Monoclinic SrTiSb2O8 from first principles

This crystal was built from SrTiP2O8 (C2/c) by replacing P by Sb.

Structure relaxed by r2SCAN in the program VASP. Also run on that structure: the hybrid HSE06 (VASP) and TPSS (VASP). Relaxed separately: PBEsol (GPAW).

Computing times, on virtual CPUs of a shared Intel Xeon server
Method | k-points | One run
r2SCAN (VASP) | 5×5×3 | not given
r2SCAN (GPAW) | 5×5×3 | 39 min on 8 CPUs
PBEsol (GPAW) | 5×5×3 | 12 min on 8 CPUs
TPSS (VASP) | 5×5×3 | not given
mBEEF (VASP) | 5×5×3 | not given
HSE06 (VASP) | 3×3×2 | not given
One run is the wall time to compute the 24-atom cell from scratch, at fixed geometry with those k-points, plus any analysis of its bands, orbitals and charges, which differs between methods.

Spin-orbit coupling is left out of the properties listed below, though the crystal holds Sb.

The crystal is monoclinic, C2/c (No. 15), with a = 16.703 Å, b = 5.803 Å, c = 8.408 Å, β = 117.4°. Its sites are O 8f (0.0279, 0.288, 0.083), 8f (0.3587, 0.449, 0.121), 8f (0.3349, 0.015, 0.575), 8f (0.2417, 0.229, 0.217); Sb 8f (0.1426, 0.231, 0.265); Ti 4c (1/4, 1/4, 0); Sr 4e (0, 0.672, 1/4). Sr has 8 O at 2.62 to 2.79 Å; Ti has 6 O at 1.90 to 1.99 Å; Sb has 4 O at 1.85 to 1.91 Å.

Property | Method and value
Band gap (eV) | r2SCAN gives 2.64, HSE06 gives 3.87, PBEsol gives 2.24, TPSS gives 2.32
Formation energy (eV/atom) | r2SCAN gives −2.167, PBEsol gives −1.991
Volume per atom (Å³) | r2SCAN gives 15.08, PBEsol gives 15.11
Harmonic-mean electron mass (m_e) | PBEsol gives 1.059

In r2SCAN the gap is nearly direct; the valence edge is mainly O p; the conduction edge is mainly Ti d. The machine-learned potential SevenNet-0+D3(BJ) has no result, as it relaxes the crystal to another structure.